Computed properties of ZrTe2O6 (P-3m1)

ZrTe2O6 was derived from ZrSe2O6 (P-3m1) by replacing Se by Te.

How was it computed?
r2SCAN+D3(BJ): meta-GGA DFT (VASP), gave the structure
G0W0@r2SCAN: many-body GW (VASP), at the r2SCAN+D3(BJ) geometry

Computing times, on virtual CPUs of a shared Intel Xeon server
Method | k-points | One run
r2SCAN+D3(BJ) (VASP) | 5×5×4 | not given
r2SCAN+D3(BJ) (GPAW) | 5×5×4 | 9.1 min on 8 CPUs
r2SCAN+rVV10 (VASP) | 5×5×4 | not given
SCAN+rVV10 (VASP) | 5×5×4 | not given
DD-RSH-CAM (VASP) | 3×3×3 | not given
G0W0@r2SCAN (VASP) | 3×3×3 | not given
evGW@r2SCAN (VASP) | 2×2×2 | not given
G0W0+BSE (VASP) | 5×5×5 | not given
One run is the wall time to compute the 9-atom cell from scratch, at fixed geometry with those k-points, plus any analysis of its bands, orbitals and charges, which differs between methods. One run of DD-RSH-CAM (VASP) leaves out the run for its permittivity. The time of a method with +BSE in its name includes its semilocal bands and screening, but not the run whose gap it borrows.

A machine-learned potential finds that this structure, once disturbed, distorts and gains at least 24 meV per atom. The G0W0@r2SCAN gap is rough, as its basis and k-mesh aren't fully converged. Spin-orbit coupling is left out of the properties listed below, though the crystal holds Te.

Where are the atoms?
data_ZrTe2O6
_symmetry_space_group_name_H-M 'P-3m1'
_symmetry_Int_Tables_number 164
_cell_length_a 5.793
_cell_length_b 5.793
_cell_length_c 5.226
_cell_angle_alpha 90
_cell_angle_beta 90
_cell_angle_gamma 120
loop_
_atom_site_label
_atom_site_fract_x
_atom_site_fract_y
_atom_site_fract_z
O1 0.1707 0.3415 0.2242
Te1 0.3333 0.6667 0.3913
Zr1 0 0 0

What is known of its stability?
At 0 K, rev-vdW-DF2 in the program VASP finds a vibration that is very soft or unstable.

What does the calculation predict?
Band gap (eV): r2SCAN+D3(BJ) gives 3.92, G0W0@r2SCAN gives 5.27
Formation energy (eV/atom): r2SCAN+D3(BJ) gives −1.960
Volume per atom (Å³): r2SCAN+D3(BJ) gives 16.88
Harmonic-mean electron mass (m_e): r2SCAN+D3(BJ) gives 0.848

In r2SCAN+D3(BJ) the gap is indirect; the valence edge is mainly O p; the conduction edge is mainly O p and Te p. evGW@r2SCAN tends to overestimate gaps. The self-consistent evGW@r2SCAN in the program VASP gives a band gap of 5.80 eV. The hybrid HSE06+D3 in the program VASP has no result, as it relaxes the crystal to another structure. Excitons were added by the Bethe-Salpeter equation (G0W0+BSE, in VASP), on PBEsol bands moved rigidly to the gap of G0W0@r2SCAN. In tests, such excitons' binding energies lay up to 35% above those of published calculations. The ions are held still. In a polar crystal their screening weakens the real binding, at times severalfold if it is well under 1 eV. The equation's k-mesh and limited bands can put its refractive index 5% off, or 10% near the absorption edge. Too narrow a borrowed gap puts the excitons too low by as much, and an index too high. In G0W0+BSE, the lowest direct exciton's binding energy is 0.73 eV, the lowest bright exciton's energy is 4.70 eV and the mean refractive index at 589 nm is 2.15. The binding energy counts from the smallest direct gap, and that exciton is bright.